Relaxed structures: CaRhAsF

One point defect at a time was put into CaRhAsF: F vacancy; Ca vacancy; As vacancy. The perfect cell has 32 atoms. Its lattice was held, and the atoms relaxed.

CaRhAsF (P4/nmm), relaxed in PBEsol:
{"group": "P4/nmm", "origin": 2, "cell": {"a": 4.001, "c": 8.091}, "sites": [["As", "2c", 0.25, 0.25, 0.8295], ["Ca", "2c", 0.25, 0.25, 0.3473], ["F", "2b", 0.25, 0.75, 0.5], ["Rh", "2a", 0.25, 0.75, 0]]}

A neutral F vacancy in CaRhAsF (P4/nmm), 32-atom cell, relaxed in r2SCAN:
{"group": "I-4m2", "cell": {"a": 8.045, "c": 16.381}, "sites": [["As", "8i", 0, 0.2427, 0.8375], ["As", "8i", 0, 0.2515, 0.3333], ["Ca", "8i", 0, 0.2502, 0.576], ["Ca", "8i", 0, 0.2589, 0.0783], ["F", "2b", 0, 0, 0.5], ["F", "4f", 0, 0.5, 0.5021], ["F", "8g", 0.2488, 0.2488, 0.5], ["Rh", "2c", 0, 0.5, 0.25], ["Rh", "2d", 0, 0.5, 0.75], ["Rh", "4e", 0, 0, 0.2533], ["Rh", "8h", 0.2479, 0.2521, 0.75]]}

A neutral F vacancy in CaRhAsF (P4/nmm), 32-atom cell, relaxed in PBEsol:
{"group": "I-4m2", "cell": {"a": 8.001, "c": 16.182}, "sites": [["As", "8i", 0, 0.2484, 0.0847], ["As", "8i", 0, 0.2572, 0.5885], ["Ca", "8i", 0, 0.2413, 0.8289], ["Ca", "8i", 0, 0.2498, 0.3266], ["F", "2c", 0, 0.5, 0.25], ["F", "4e", 0, 0, 0.2525], ["F", "8h", 0.2494, 0.2506, 0.25], ["Rh", "2a", 0, 0, 0], ["Rh", "2b", 0, 0, 0.5], ["Rh", "4f", 0, 0.5, 0.0033], ["Rh", "8g", 0.248, 0.248, 0.5]]}

A neutral Ca vacancy in CaRhAsF (P4/nmm), 32-atom cell, relaxed in r2SCAN:
{"group": "I4mm", "cell": {"a": 8.045, "c": 16.381}, "sites": [["As", "2a", 0, 0, 0.4176], ["As", "2a", 0, 0, 0.9147], ["As", "4b", 0, 0.5, 0.4179], ["As", "8c", 0.2463, 0.2463, 0.0842], ["Ca", "2a", 0, 0, 0.6739], ["Ca", "4b", 0, 0.5, 0.1757], ["Ca", "8c", 0.2457, 0.2457, 0.3187], ["F", "8d", 0, 0.2447, 0.7481], ["F", "8d", 0, 0.2742, 0.2565], ["Rh", "8d", 0, 0.2493, 0.5019], ["Rh", "8d", 0, 0.2499, 0.9989]]}

A neutral Ca vacancy in CaRhAsF (P4/nmm), 32-atom cell, relaxed in PBEsol:
{"group": "I4mm", "cell": {"a": 8.001, "c": 16.182}, "sites": [["As", "2a", 0, 0, 0.4168], ["As", "2a", 0, 0, 0.9131], ["As", "4b", 0, 0.5, 0.4164], ["As", "8c", 0.2457, 0.2457, 0.0853], ["Ca", "2a", 0, 0, 0.6732], ["Ca", "4b", 0, 0.5, 0.1753], ["Ca", "8c", 0.2457, 0.2457, 0.3195], ["F", "8d", 0, 0.2449, 0.7481], ["F", "8d", 0, 0.2732, 0.2564], ["Rh", "8d", 0, 0.2496, 0.5021], ["Rh", "8d", 0, 0.2498, 0.9985]]}

A neutral As vacancy in CaRhAsF (P4/nmm), 32-atom cell, relaxed in r2SCAN:
{"group": "I4mm", "cell": {"a": 8.045, "c": 16.381}, "sites": [["As", "2a", 0, 0, 0.9142], ["As", "4b", 0, 0.5, 0.4185], ["As", "8c", 0.2475, 0.2475, 0.5816], ["Ca", "2a", 0, 0, 0.1712], ["Ca", "2a", 0, 0, 0.6735], ["Ca", "4b", 0, 0.5, 0.1725], ["Ca", "8c", 0.2499, 0.2499, 0.3265], ["F", "8d", 0, 0.2445, 0.2527], ["F", "8d", 0, 0.2518, 0.75], ["Rh", "8d", 0, 0.2468, 0.9995], ["Rh", "8d", 0, 0.2515, 0.5007]]}

A neutral As vacancy in CaRhAsF (P4/nmm), 32-atom cell, relaxed in PBEsol:
{"group": "I4mm", "cell": {"a": 8.001, "c": 16.182}, "sites": [["As", "2a", 0, 0, 0.9132], ["As", "4b", 0, 0.5, 0.4175], ["As", "8c", 0.2475, 0.2475, 0.5827], ["Ca", "2a", 0, 0, 0.1706], ["Ca", "2a", 0, 0, 0.6735], ["Ca", "4b", 0, 0.5, 0.1719], ["Ca", "8c", 0.2492, 0.2492, 0.327], ["F", "8d", 0, 0.2446, 0.2526], ["F", "8d", 0, 0.2519, 0.7501], ["Rh", "8d", 0, 0.2469, 0.9996], ["Rh", "8d", 0, 0.2505, 0.5004]]}
